Relaxed structures: Sr6IrRh

One point defect at a time was put into Sr6IrRh: Sr vacancy (site 2 of 4); Sr vacancy (site 3 of 4). The perfect cell has 24 atoms. Its lattice was held, and the atoms relaxed.

Sr6IrRh (Amm2), relaxed in r2SCAN:
{"group": "Amm2", "cell": {"a": 10.004, "b": 4.267, "c": 13.9}, "sites": [["Ir", "2b", 0.5, 0, 0.1745], ["Rh", "2a", 0, 0, 0.6578], ["Sr", "2a", 0, 0, 0.0057], ["Sr", "2b", 0.5, 0, 0.8254], ["Sr", "4c", 0.1796, 0, 0.2625], ["Sr", "4c", 0.3252, 0, 0.57]]}

Sr6IrRh (Amm2), relaxed in PBEsol:
{"group": "Amm2", "cell": {"a": 9.816, "b": 4.21, "c": 13.565}, "sites": [["Ir", "2b", 0.5, 0, 0.175], ["Rh", "2a", 0, 0, 0.6573], ["Sr", "2a", 0, 0, 0.0028], ["Sr", "2b", 0.5, 0, 0.8285], ["Sr", "4c", 0.1809, 0, 0.2628], ["Sr", "4c", 0.3234, 0, 0.5696]]}

A neutral Sr vacancy (site 2 of 4) in Sr6IrRh (Amm2), 24-atom cell, relaxed in r2SCAN:
{"group": "Amm2", "cell": {"a": 10.004, "b": 12.802, "c": 13.9}, "sites": [["Ir", "2b", 0.5, 0, 0.8193], ["Ir", "4e", 0.5, 0.1738, 0.3428], ["Rh", "2a", 0, 0, 0.3407], ["Rh", "4d", 0, 0.1688, 0.8362], ["Sr", "2a", 0, 0, 0.9853], ["Sr", "4c", 0.1807, 0, 0.7336], ["Sr", "4c", 0.3285, 0, 0.4321], ["Sr", "4d", 0, 0.1685, 0.492], ["Sr", "4e", 0.5, 0.1711, 0.6763], ["Sr", "8f", 0.1861, 0.1613, 0.2371], ["Sr", "8f", 0.3267, 0.1638, 0.9307]]}

A neutral Sr vacancy (site 2 of 4) in Sr6IrRh (Amm2), 24-atom cell, relaxed in PBEsol:
{"group": "Amm2", "cell": {"a": 9.816, "b": 12.63, "c": 13.565}, "sites": [["Ir", "2b", 0.5, 0, 0.8182], ["Ir", "4e", 0.5, 0.1734, 0.3418], ["Rh", "2a", 0, 0, 0.3414], ["Rh", "4d", 0, 0.1688, 0.8363], ["Sr", "2a", 0, 0, 0.988], ["Sr", "4c", 0.1819, 0, 0.7331], ["Sr", "4c", 0.3265, 0, 0.4333], ["Sr", "4d", 0, 0.1688, 0.4946], ["Sr", "4e", 0.5, 0.1714, 0.6727], ["Sr", "8f", 0.1881, 0.1611, 0.2368], ["Sr", "8f", 0.3251, 0.1633, 0.931]]}

A neutral Sr vacancy (site 3 of 4) in Sr6IrRh (Amm2), 24-atom cell, relaxed in r2SCAN:
23
Lattice="0 -6.4009 6.9502 0 -6.4009 -6.9502 10.0037 0 0" pbc="T T T"
Sr 9.942 -6.401 -6.925
Sr 4.94 -6.401 -4.614
Sr 1.743 -8.551 -3.681
Sr 1.743 -4.251 -3.681
Sr 8.153 -8.54 -3.617
Sr 8.153 -4.262 -3.617
Ir 4.928 -8.558 -2.502
Ir 4.928 -4.244 -2.502
Rh 0.001 -6.401 -2.235
Rh 9.87 -10.5 -1.992
Rh 9.87 -2.302 -1.992
Sr 3.156 -10.846 -1.239
Sr 3.156 -1.956 -1.239
Sr 3.235 -6.401 -1.067
Sr 6.715 -6.401 -1.006
Sr 6.769 -10.619 -0.934
Sr 6.769 -2.183 -0.934
Sr 0.032 -8.473 -0.028
Sr 0.032 -4.329 -0.028
Sr 5.017 -8.416 2.449
Sr 5.017 -4.385 2.449
Sr 8.736 -6.401 3.4
Ir 5.331 -6.401 4.646

A neutral Sr vacancy (site 3 of 4) in Sr6IrRh (Amm2), 24-atom cell, relaxed in PBEsol:
23
Lattice="0 -6.3149 6.7827 0 -6.3149 -6.7827 9.8162 0 0" pbc="T T T"
Sr 9.75 -6.315 -6.734
Sr 4.855 -6.315 -4.53
Sr 1.725 -8.421 -3.596
Sr 1.725 -4.209 -3.596
Sr 7.993 -8.427 -3.539
Sr 7.993 -4.203 -3.539
Ir 4.838 -8.44 -2.437
Ir 4.838 -4.19 -2.437
Rh 9.81 -6.315 -2.172
Rh 9.696 -10.357 -1.946
Rh 9.696 -2.272 -1.946
Sr 3.08 -10.715 -1.221
Sr 3.08 -1.915 -1.221
Sr 3.167 -6.315 -1.019
Sr 6.618 -6.315 -0.974
Sr 6.653 -10.461 -0.897
Sr 6.653 -2.169 -0.897
Sr 0.043 -8.358 0.017
Sr 0.043 -4.272 0.017
Sr 4.916 -8.311 2.346
Sr 4.916 -4.319 2.346
Sr 8.491 -6.315 3.321
Ir 5.258 -6.315 4.506
